Relaxed structures: ZnGeP2

In ZnGeP2, one Ge atom in 8 was replaced by Co, Cu or Te. All runs used one cell of 32 atoms, in which the atoms and the lattice relaxed.

Co substituting for Ge in ZnGeP2 (I-42d), 1 in 8, spin-polarized, relaxed in r2SCAN:
{"group": "I-4", "cell": {"a": 7.687, "c": 21.225}, "sites": [["Co", "2a", 0, 0, 0], ["Ge", "2b", 0, 0, 0.5], ["Ge", "2c", 0, 0.5, 0.25], ["Ge", "2d", 0, 0.5, 0.75], ["Ge", "8g", 0.2457, 0.7507, 0.8769], ["P", "8g", 0.0013, 0.2534, 0.6863], ["P", "8g", 0.0018, 0.7511, 0.4378], ["P", "8g", 0.0019, 0.7645, 0.9422], ["P", "8g", 0.0025, 0.2508, 0.1873], ["Zn", "4e", 0, 0, 0.251], ["Zn", "4f", 0, 0.5, 0.5014], ["Zn", "8g", 0.2469, 0.2485, 0.8764]]}

Co substituting for Ge in ZnGeP2 (I-42d), 1 in 8, spin-polarized, relaxed in PBEsol:
{"group": "I-4", "cell": {"a": 7.652, "c": 21.126}, "sites": [["Co", "2a", 0, 0, 0], ["Ge", "2b", 0, 0, 0.5], ["Ge", "2c", 0, 0.5, 0.25], ["Ge", "2d", 0, 0.5, 0.75], ["Ge", "8g", 0.2444, 0.7515, 0.8772], ["P", "8g", 0.0004, 0.2526, 0.6859], ["P", "8g", 0.0005, 0.232, 0.9432], ["P", "8g", 0.0009, 0.7493, 0.438], ["P", "8g", 0.001, 0.2491, 0.1874], ["Zn", "4e", 0, 0, 0.2515], ["Zn", "4f", 0, 0.5, 0.5021], ["Zn", "8g", 0.2469, 0.2485, 0.8766]]}

Co substituting for Ge in ZnGeP2 (I-42d), 1 in 8, spin-polarized, relaxed in r2SCAN+rVV10:
{"group": "I-4", "cell": {"a": 7.663, "c": 21.153}, "sites": [["Co", "2a", 0, 0, 0], ["Ge", "2b", 0, 0, 0.5], ["Ge", "2c", 0, 0.5, 0.25], ["Ge", "2d", 0, 0.5, 0.75], ["Ge", "8g", 0.2456, 0.7508, 0.8769], ["P", "8g", 0.0011, 0.2532, 0.6862], ["P", "8g", 0.0015, 0.7508, 0.4378], ["P", "8g", 0.0016, 0.7646, 0.9422], ["P", "8g", 0.0022, 0.2505, 0.1873], ["Zn", "4e", 0, 0, 0.2511], ["Zn", "4f", 0, 0.5, 0.5015], ["Zn", "8g", 0.2468, 0.2485, 0.8764]]}

Cu substituting for Ge in ZnGeP2 (I-42d), 1 in 8, relaxed in r2SCAN:
{"group": "I-4", "cell": {"a": 7.68, "c": 21.366}, "sites": [["Cu", "2a", 0, 0, 0], ["Ge", "2b", 0, 0, 0.5], ["Ge", "2c", 0, 0.5, 0.25], ["Ge", "2d", 0, 0.5, 0.75], ["Ge", "8g", 0.2453, 0.7481, 0.8768], ["P", "8g", 0.0004, 0.7585, 0.9398], ["P", "8g", 0.0014, 0.2506, 0.6876], ["P", "8g", 0.0016, 0.751, 0.4379], ["P", "8g", 0.003, 0.252, 0.1866], ["Zn", "4e", 0, 0, 0.2491], ["Zn", "4f", 0, 0.5, 0.5021], ["Zn", "8g", 0.2479, 0.2506, 0.8759]]}

Cu substituting for Ge in ZnGeP2 (I-42d), 1 in 8, relaxed in PBEsol:
{"group": "I-4", "cell": {"a": 7.646, "c": 21.304}, "sites": [["Cu", "2a", 0, 0, 0], ["Ge", "2b", 0, 0, 0.5], ["Ge", "2c", 0, 0.5, 0.25], ["Ge", "2d", 0, 0.5, 0.75], ["Ge", "8g", 0.2446, 0.7484, 0.877], ["P", "8g", 0.0006, 0.7494, 0.438], ["P", "8g", 0.0006, 0.2492, 0.6876], ["P", "8g", 0.0014, 0.2406, 0.9402], ["P", "8g", 0.0015, 0.2508, 0.1865], ["Zn", "4e", 0, 0, 0.249], ["Zn", "4f", 0, 0.5, 0.5025], ["Zn", "8g", 0.248, 0.2512, 0.8759]]}

Cu substituting for Ge in ZnGeP2 (I-42d), 1 in 8, relaxed in r2SCAN+rVV10:
{"group": "I-4", "cell": {"a": 7.656, "c": 21.294}, "sites": [["Cu", "2a", 0, 0, 0], ["Ge", "2b", 0, 0, 0.5], ["Ge", "2c", 0, 0.5, 0.25], ["Ge", "2d", 0, 0.5, 0.75], ["Ge", "8g", 0.2452, 0.7482, 0.8769], ["P", "8g", 0, 0.2414, 0.9399], ["P", "8g", 0.0013, 0.2504, 0.6876], ["P", "8g", 0.0014, 0.7507, 0.4379], ["P", "8g", 0.0028, 0.2518, 0.1866], ["Zn", "4e", 0, 0, 0.2491], ["Zn", "4f", 0, 0.5, 0.5021], ["Zn", "8g", 0.2479, 0.2507, 0.8758]]}

Te substituting for Ge in ZnGeP2 (I-42d), 1 in 8, relaxed in r2SCAN:
{"group": "I-4", "cell": {"a": 7.75, "c": 21.8}, "sites": [["Ge", "2b", 0, 0, 0.5], ["Ge", "2c", 0, 0.5, 0.25], ["Ge", "2d", 0, 0.5, 0.75], ["Ge", "8g", 0.2409, 0.2452, 0.6276], ["P", "8g", 0.0003, 0.2449, 0.6921], ["P", "8g", 0.0025, 0.7544, 0.4371], ["P", "8g", 0.0025, 0.7211, 0.9288], ["P", "8g", 0.0047, 0.2562, 0.1859], ["Te", "2a", 0, 0, 0], ["Zn", "4e", 0, 0, 0.244], ["Zn", "4f", 0, 0.5, 0.0024], ["Zn", "8g", 0.2441, 0.2458, 0.3722]]}

Te substituting for Ge in ZnGeP2 (I-42d), 1 in 8, relaxed in PBEsol:
{"group": "I-4", "cell": {"a": 7.711, "c": 21.744}, "sites": [["Ge", "2b", 0, 0, 0.5], ["Ge", "2c", 0, 0.5, 0.25], ["Ge", "2d", 0, 0.5, 0.75], ["Ge", "8g", 0.2407, 0.2458, 0.6274], ["P", "8g", 0.0006, 0.7189, 0.9293], ["P", "8g", 0.0009, 0.7563, 0.6921], ["P", "8g", 0.0013, 0.7537, 0.4369], ["P", "8g", 0.0033, 0.255, 0.1858], ["Te", "2a", 0, 0, 0], ["Zn", "4e", 0, 0, 0.2439], ["Zn", "4f", 0, 0.5, 0.0035], ["Zn", "8g", 0.2441, 0.2456, 0.3722]]}

Te substituting for Ge in ZnGeP2 (I-42d), 1 in 8, relaxed in r2SCAN+rVV10:
{"group": "I-4", "cell": {"a": 7.722, "c": 21.74}, "sites": [["Ge", "2b", 0, 0, 0.5], ["Ge", "2c", 0, 0.5, 0.25], ["Ge", "2d", 0, 0.5, 0.75], ["Ge", "8g", 0.2406, 0.2452, 0.6275], ["P", "8g", 0, 0.7556, 0.6922], ["P", "8g", 0.0021, 0.7203, 0.9289], ["P", "8g", 0.0022, 0.7544, 0.4371], ["P", "8g", 0.0045, 0.2562, 0.1858], ["Te", "2a", 0, 0, 0], ["Zn", "4e", 0, 0, 0.2437], ["Zn", "4f", 0, 0.5, 0.0028], ["Zn", "8g", 0.244, 0.2457, 0.3721]]}
